Relaxed structures: Al2TeSe

Shear strain was applied to Al2TeSe between [11-20] and [0001]. The strain is the decrease of the right angle between them, in hundredths of a radian. Only the atoms relaxed in the strained cells.

Al2TeSe (P-6m2), +1.5% shear strain between [11-20] and [0001], relaxed in PBE+D3(BJ) (GPAW):
{"group": "C2", "cell": {"a": 3.9, "b": 6.754, "c": 16.664, "beta": 90.86}, "sites": [["Al", "4c", 0.0028, 0.3336, 0.5765], ["Al", "4c", 0.0029, 0.9997, 0.0767], ["Se", "4c", 0.0069, 0.333, 0.1424], ["Te", "4c", 0.0079, 0.0003, 0.6585]]}

Al2TeSe (P-6m2), +3% shear strain between [11-20] and [0001], relaxed in PBE+D3(BJ) (GPAW):
{"group": "C2", "cell": {"a": 3.9, "b": 6.754, "c": 16.665, "beta": 91.72}, "sites": [["Al", "4c", 0.0055, 0.3349, 0.5764], ["Al", "4c", 0.0064, 0.9984, 0.0767], ["Se", "4c", 0.0143, 0.3317, 0.1423], ["Te", "4c", 0.0156, 0.0016, 0.6585]]}

Al2TeSe (P-6m2), +4.5% shear strain between [11-20] and [0001], relaxed in PBE+D3(BJ) (GPAW):
{"group": "C2", "cell": {"a": 3.901, "b": 6.754, "c": 16.668, "beta": 92.58}, "sites": [["Al", "4c", 0.0095, 0.3408, 0.5764], ["Al", "4c", 0.0104, 0.9925, 0.0767], ["Se", "4c", 0.0224, 0.3258, 0.1423], ["Te", "4c", 0.0248, 0.0075, 0.6584]]}
